Relaxed structures: NiPt

In NiPt, one Ni atom in 16 was replaced by Co, Cu or Pd. All runs used one cell of 32 atoms, in which the atoms and the lattice relaxed.

Co substituting for Ni in NiPt (P4/mmm), 1 in 16, spin-polarized, relaxed in PBEsol:
{"group": "I4/mmm", "cell": {"a": 7.576, "c": 14.328}, "sites": [["Co", "2a", 0, 0, 0], ["Ni", "2b", 0, 0, 0.5], ["Ni", "4c", 0, 0.5, 0], ["Ni", "4d", 0, 0.5, 0.25], ["Ni", "4e", 0, 0, 0.2504], ["Ni", "8f", 0.25, 0.25, 0.25], ["Ni", "8h", 0.248, 0.248, 0], ["Pt", "16n", 0, 0.2499, 0.1253], ["Pt", "16n", 0, 0.25, 0.3754]]}

Co substituting for Ni in NiPt (P4/mmm), 1 in 16, spin-polarized, relaxed in r2SCAN (doubtful):
{"group": "I4/mmm", "cell": {"a": 7.655, "c": 14.353}, "sites": [["Co", "2a", 0, 0, 0], ["Ni", "2b", 0, 0, 0.5], ["Ni", "4c", 0, 0.5, 0], ["Ni", "4d", 0, 0.5, 0.25], ["Ni", "4e", 0, 0, 0.2501], ["Ni", "8f", 0.25, 0.25, 0.25], ["Ni", "8h", 0.2486, 0.2486, 0], ["Pt", "16n", 0, 0.25, 0.3753], ["Pt", "16n", 0, 0.2502, 0.1256]]}

Co substituting for Ni in NiPt (P4/mmm), 1 in 16, spin-polarized, relaxed in HSE06 (doubtful):
{"group": "I4/mmm", "cell": {"a": 7.811, "c": 14.331}, "sites": [["Co", "2a", 0, 0, 0], ["Ni", "2b", 0, 0, 0.5], ["Ni", "4c", 0, 0.5, 0], ["Ni", "4d", 0, 0.5, 0.25], ["Ni", "4e", 0, 0, 0.2497], ["Ni", "8f", 0.25, 0.25, 0.25], ["Ni", "8h", 0.2493, 0.2493, 0.5], ["Pt", "16n", 0, 0.2499, 0.1257], ["Pt", "16n", 0, 0.2502, 0.3754]]}

Cu substituting for Ni in NiPt (P4/mmm), 1 in 16, spin-polarized, relaxed in PBEsol:
{"group": "I4/mmm", "cell": {"a": 7.591, "c": 14.286}, "sites": [["Cu", "2a", 0, 0, 0], ["Ni", "2b", 0, 0, 0.5], ["Ni", "4c", 0, 0.5, 0], ["Ni", "4d", 0, 0.5, 0.25], ["Ni", "4e", 0, 0, 0.2498], ["Ni", "8f", 0.25, 0.25, 0.25], ["Ni", "8h", 0.2492, 0.2492, 0.5], ["Pt", "16n", 0, 0.2499, 0.375], ["Pt", "16n", 0, 0.2507, 0.1256]]}

Cu substituting for Ni in NiPt (P4/mmm), 1 in 16, spin-polarized, relaxed in r2SCAN (doubtful):
{"group": "I4/mmm", "cell": {"a": 7.668, "c": 14.307}, "sites": [["Cu", "2a", 0, 0, 0], ["Ni", "2b", 0, 0, 0.5], ["Ni", "4c", 0, 0.5, 0], ["Ni", "4d", 0, 0.5, 0.25], ["Ni", "4e", 0, 0, 0.2499], ["Ni", "8f", 0.25, 0.25, 0.25], ["Ni", "8h", 0.2497, 0.2497, 0.5], ["Pt", "16n", 0, 0.2498, 0.375], ["Pt", "16n", 0, 0.2509, 0.1258]]}

Cu substituting for Ni in NiPt (P4/mmm), 1 in 16, spin-polarized, relaxed in HSE06 (doubtful):
{"group": "I4/mmm", "cell": {"a": 7.825, "c": 14.257}, "sites": [["Cu", "2a", 0, 0, 0], ["Ni", "2b", 0, 0, 0.5], ["Ni", "4c", 0, 0.5, 0], ["Ni", "4d", 0, 0.5, 0.25], ["Ni", "4e", 0, 0, 0.2508], ["Ni", "8f", 0.25, 0.25, 0.25], ["Ni", "8h", 0.248, 0.248, 0], ["Pt", "16n", 0, 0.2493, 0.3753], ["Pt", "16n", 0, 0.2507, 0.1252]]}

Pd substituting for Ni in NiPt (P4/mmm), 1 in 16, spin-polarized, relaxed in PBEsol:
{"group": "I4/mmm", "cell": {"a": 7.59, "c": 14.412}, "sites": [["Ni", "2b", 0, 0, 0.5], ["Ni", "4c", 0, 0.5, 0], ["Ni", "4d", 0, 0.5, 0.25], ["Ni", "4e", 0, 0, 0.2502], ["Ni", "8f", 0.25, 0.25, 0.25], ["Ni", "8h", 0.2487, 0.2487, 0.5], ["Pd", "2a", 0, 0, 0], ["Pt", "16n", 0, 0.2493, 0.375], ["Pt", "16n", 0, 0.2532, 0.1281]]}

Pd substituting for Ni in NiPt (P4/mmm), 1 in 16, spin-polarized, relaxed in r2SCAN (doubtful):
{"group": "I4/mmm", "cell": {"a": 7.663, "c": 14.457}, "sites": [["Ni", "2b", 0, 0, 0.5], ["Ni", "4c", 0, 0.5, 0], ["Ni", "4d", 0, 0.5, 0.25], ["Ni", "4e", 0, 0, 0.2502], ["Ni", "8f", 0.25, 0.25, 0.25], ["Ni", "8h", 0.2487, 0.2487, 0.5], ["Pd", "2a", 0, 0, 0], ["Pt", "16n", 0, 0.2493, 0.375], ["Pt", "16n", 0, 0.2533, 0.1286]]}

Pd substituting for Ni in NiPt (P4/mmm), 1 in 16, spin-polarized, relaxed in HSE06 (doubtful):
{"group": "I4/mmm", "cell": {"a": 7.808, "c": 14.453}, "sites": [["Ni", "2b", 0, 0, 0.5], ["Ni", "4c", 0, 0.5, 0], ["Ni", "4d", 0, 0.5, 0.25], ["Ni", "4e", 0, 0, 0.2501], ["Ni", "8f", 0.25, 0.25, 0.25], ["Ni", "8h", 0.2499, 0.2499, 0], ["Pd", "2a", 0, 0, 0], ["Pt", "16n", 0, 0.2498, 0.376], ["Pt", "16n", 0, 0.252, 0.1281]]}
